Relaxed structures: Ge5Te6

Films of Ge5Te6 with (110) faces were cut to different thicknesses. Each has the bulk's composition, and bare surfaces. The in-plane lattice was held at the bulk's, and all atoms relaxed.

Ge5Te6 (C2/m), relaxed in PBEsol:
{"group": "C2/m", "cell": {"a": 7.023, "b": 12.388, "c": 7.095, "beta": 110.24}, "sites": [["Ge", "2a", 0, 0, 0], ["Ge", "4g", 0, 0.3165, 0], ["Ge", "4h", 0, 0.1586, 0.5], ["Te", "4i", 0.244, 0.5, 0.2436], ["Te", "8j", 0.2405, 0.3367, 0.7417]]}

The (110) surface of Ge5Te6 (C2/m), 5.8 Å film, relaxed in r2SCAN:
11
Lattice="7.1488 0.075 0 -1.1496 7.2482 0 0 0 17.9194" pbc="T T F"
Te 3.54 4.44 6.536
Ge 4.742 6.75 7.265
Te 0.014 2.6 7.386
Ge 1.442 4.825 8.199
Te 3.587 0.568 8.296
Ge 4.734 3.252 8.96
Te 5.881 5.936 9.624
Ge 0.877 1.603 9.721
Te 2.305 3.828 10.533
Ge 3.577 7.002 10.654
Te 5.928 2.064 11.383

The (110) surface of Ge5Te6 (C2/m), 5.8 Å film, relaxed in PBEsol (doubtful: the cells may differ in a second way, such as a distortion that only some of them made, so their differences needn't come from the stated change):
11
Lattice="7.0954 -0.0001 0 -1.2148 7.016 0 0 0 17.9194" pbc="T T F"
Te 3.559 4.192 6.516
Ge 4.641 6.573 7.324
Te -0.052 2.422 7.392
Ge 1.455 4.666 8.133
Te 3.472 0.515 8.301
Ge 4.666 3.094 8.96
Te 5.86 5.674 9.619
Ge 0.782 1.522 9.787
Te 2.289 3.767 10.528
Ge 3.477 6.632 10.595
Te 5.773 1.997 11.403

The (110) surface of Ge5Te6 (C2/m), 11.6 Å film, relaxed in r2SCAN:
22
Lattice="7.1488 0.075 0 -1.1496 7.2482 0 0 0 23.7371" pbc="T T F"
Te 3.997 4.766 6.082
Te 0.039 1.562 6.969
Ge 1.558 4.962 7.508
Ge 4.815 6.691 7.574
Te 3.55 0.196 8.421
Ge 4.766 3.177 8.704
Ge 1.006 1.287 9.531
Te 5.979 5.538 9.619
Te 2.237 3.711 9.854
Ge 3.537 6.803 10.935
Te 5.839 2.034 11.166
Te 2.364 0.398 12.571
Ge 3.516 2.877 12.802
Te 4.817 5.969 13.883
Te 1.074 4.142 14.118
Ge 0.048 1.07 14.206
Ge 2.287 6.504 15.033
Te 4.653 2.237 15.316
Ge 2.238 2.99 16.163
Ge 5.495 4.718 16.229
Te 1.015 0.795 16.768
Te 3.056 4.914 17.655

The (110) surface of Ge5Te6 (C2/m), 11.6 Å film, relaxed in PBEsol (doubtful: the cells may differ in a second way, such as a distortion that only some of them made, so their differences needn't come from the stated change):
22
Lattice="7.0954 -0.0001 0 -1.2148 7.016 0 0 0 23.7371" pbc="T T F"
Te 3.933 4.506 6.326
Te 0.028 1.932 7.222
Ge 4.73 6.596 7.694
Ge 1.477 4.736 7.779
Te 3.48 0.39 8.385
Ge 4.774 3.086 8.709
Te 6.015 5.448 9.696
Ge 1.038 1.3 9.802
Te 2.313 3.723 10.156
Ge 3.434 6.584 10.875
Te 5.823 2.029 11.334
Te 2.295 0.238 12.403
Ge 3.469 2.699 12.862
Te 4.59 5.56 13.581
Ge -0.016 0.967 13.935
Te 0.888 3.836 14.041
Ge 2.128 6.197 15.028
Te 4.637 1.877 15.352
Ge 2.173 2.687 16.044
Ge 5.426 4.547 15.958
Te 0.995 0.335 16.515
Te 2.97 4.777 17.411

The (110) surface of Ge5Te6 (C2/m), 17.5 Å film, relaxed in r2SCAN:
33
Lattice="7.1488 0.075 0 -1.1496 7.2482 0 0 0 29.5549" pbc="T T F"
Te 3.989 4.731 6.005
Te -0.045 1.637 6.891
Ge 4.711 6.743 7.456
Ge 1.334 4.993 7.569
Te 3.447 0.245 8.279
Ge 4.696 3.252 8.369
Te 5.998 5.537 9.399
Ge 0.947 1.351 9.52
Te 2.236 3.747 9.8
Ge 3.515 6.867 10.874
Te 5.821 2.08 11.171
Te 2.322 0.254 12.286
Ge 3.516 2.68 12.981
Te 4.719 5.642 13.327
Ge 6.968 0.927 13.787
Te 1.103 3.779 14.234
Ge 2.319 6.429 14.777
Te 4.685 1.83 15.321
Ge 5.969 4.757 15.768
Te -0.08 7.215 16.228
Ge 2.272 2.929 16.574
Te 3.466 5.355 17.269
Te -0.033 3.529 18.384
Ge 1.124 5.99 18.681
Te 3.551 1.863 19.755
Ge 4.841 4.258 20.035
Te 6.938 0.148 20.156
Ge 1.092 2.357 21.186
Te 2.34 5.364 21.276
Ge 4.454 0.616 21.986
Ge -0.073 6.114 22.099
Te 5.833 3.972 22.664
Te 1.799 0.879 23.55

The (110) surface of Ge5Te6 (C2/m), 17.5 Å film, relaxed in PBEsol (doubtful: the cells may differ in a second way, such as a distortion that only some of them made, so their differences needn't come from the stated change):
33
Lattice="7.0954 -0.0001 0 -1.2148 7.016 0 0 0 29.5549" pbc="T T F"
Te 3.892 4.479 6.295
Te 0.002 1.965 7.189
Ge 4.678 6.609 7.629
Ge 1.414 4.735 7.811
Te 3.444 0.401 8.314
Ge 4.733 3.093 8.629
Te 6.01 5.462 9.608
Ge 1.016 1.321 9.779
Te 2.32 3.734 10.158
Ge 3.447 6.546 10.899
Te 5.822 2.037 11.315
Te 2.269 0.144 12.297
Ge 3.469 2.62 12.977
Te 4.587 5.369 13.302
Ge -0.124 0.922 13.768
Te 1.022 3.613 14.22
Ge 2.237 6.189 14.777
Te 4.666 1.748 15.335
Ge 5.812 4.44 15.786
Te -0.113 7.009 16.253
Ge 2.22 2.741 16.577
Te 3.419 5.218 17.258
Te -0.134 3.325 18.24
Ge 1.026 5.831 18.656
Te 3.368 1.627 19.397
Ge 4.672 4.04 19.776
Te 5.558 6.916 19.947
Ge 0.956 2.269 20.926
Te 2.244 4.961 21.241
Ge 4.275 0.627 21.744
Ge -0.204 5.769 21.926
Te 5.686 3.396 22.366
Te 1.797 0.882 23.26
